Hf4Ta4Ti7Mn (P-43m)

This crystal was modelled from HfTaMn2 (Fm-3m) by replacing 87.5% of the Mn by Ru in an ordered pattern, then replacing Ru by Ti.

Method
We optimised the atoms and lattice with plane-wave PBEsol in our DFT code, keeping the symmetry. We then ran the hybrid HSE06 (our DFT code) on the result.

Computing times, on virtual CPUs of a shared AMD EPYC server
Method | k-points | One run
PBEsol (our DFT code) | 5×5×5 | 43 s on 1 CPU
r2SCAN+SOC (VASP) | 5×5×5 | not given
r2SCAN (VASP) | 5×5×5 | not given
OFR2 (VASP) | 5×5×5 | not given
HSE06 (our DFT code) | 5×5×5 | 64 s on 12 CPUs
One run is the wall time to compute the 16-atom cell from scratch, at fixed geometry with those k-points, plus any analysis of its bands, orbitals and charges, which differs between methods.

A machine-learned potential finds that this structure, once disturbed, distorts and gains at least 8 meV per atom. The properties listed below are for a state with no moment on Mn. The formation energy's elemental references include antiferromagnetic fcc Mn. HSE06 tends to make a metal's bands too wide and its moments too large, so a GGA is often nearer to measurement. The density of states is a broadened average over interpolated bands, and can be 20% or more from the value at the Fermi level itself.

Properties
Method | Formation energy (eV/atom) | Volume per atom (Å³) | Density of states within 0.4 eV of E_F (states/eV per atom) | Highest phonon at Γ (cm⁻¹)
PBEsol | 0.077 | 17.48 | 1.58 | 236
HSE06 | n/a | n/a | 1.03 | n/a

It has no band gap in PBEsol. It has none in HSE06 either. The machine-learned potential SevenNet-l3i5 disagrees on the highest TO phonon at Γ, giving 174 cm⁻¹.

Stability
At 0 K, PBEsol finds it unstable, with imaginary vibration at the zone centre (down to 81i cm⁻¹). In PBEsol it is unstable against its elements.

Structure
The crystal is cubic (P-43m). Its primitive cell in extended XYZ format, in Å:
16
Lattice="0 -6.5398 0 -6.5398 0 0 0 0 -6.5398" pbc="T T T"
Ti -4.905 -4.905 -4.905
Ti -1.635 -4.905 -1.635
Ti -4.905 -1.635 -1.635
Ti -1.635 -1.635 -1.635
Ti -4.905 -1.635 -4.905
Ti -1.635 -4.905 -4.905
Ti -4.905 -4.905 -1.635
Mn -1.635 -1.635 -4.905
Hf -0.089 -0.089 -6.45
Hf -3.18 -0.089 -3.359
Hf -0.089 -3.18 -3.359
Hf -3.18 -3.18 -6.45
Ta -3.184 -3.184 -3.356
Ta -0.086 -3.184 -6.454
Ta -3.184 -0.086 -6.454
Ta -0.086 -0.086 -3.356